Computed properties of Ca2FeNbO6 (Amm2)

Ca2FeNbO6 was built from Ba2FeNbO6 (Amm2; itself made from BaTiO3 by substitution) by replacing Ba by Ca.

We optimised the atoms and lattice with plane-wave PBE in VASP, keeping the symmetry. For comparison we relaxed it with the machine-learned potential PET-OMat-S.

Computing times, on virtual CPUs of a shared server
Method | k-points | One run
PBE (VASP) | 4×8×8 | 3.8 min on 6 CPUs
PET-OMat-S | n/a | under 1 s on 1 CPU
One run is the wall time to compute the 10-atom cell from scratch, at fixed geometry with those k-points, plus any analysis of its bands, orbitals and charges, which differs between methods.

A machine-learned potential finds that this structure, once disturbed, distorts and gains at least 70 meV per atom. The density of states is a broadened average over interpolated bands, and can be 20% or more from the value at the Fermi level itself. PBE often misses the gap of magnetic compounds like this one. The spins were started parallel, and another order may lie lower.

The crystal is orthorhombic (Amm2). Its primitive cell in JSON:
{"lattice_angstrom": [[-7.9963, 0.0, 0.0], [0.0, -2.7602, 2.7788], [0.0, 2.7602, 2.7788]], "species": ["O", "O", "O", "O", "O", "O", "Fe", "Nb", "Ca", "Ca"], "fractional": [[0.0, 0.0035, 0.5065], [0.0, 0.5065, 0.0035], [0.7458, 0.4821, 0.4821], [0.5, 0.9754, 0.4413], [0.5, 0.4413, 0.9754], [0.2542, 0.4821, 0.4821], [0.0, 0.5072, 0.5072], [0.5, 0.491, 0.491], [0.7906, 0.0354, 0.0354], [0.2094, 0.0354, 0.0354]]}

Property | Method and value
Formation energy (eV/atom) | PBE gives −2.483
Spin moment per atom (μB) | PBE gives 0.35
Volume per atom (Å³) | PBE gives 12.27, PET-OMat-S gives 12.82
Density of states at E_F (states/eV per atom) | PBE gives 0.27

It has no band gap in PBE, and the states at the Fermi level are mainly Fe d.

At 0 K, PET-OMat-S finds it unstable, with imaginary vibration at the zone centre (down to 39i cm⁻¹).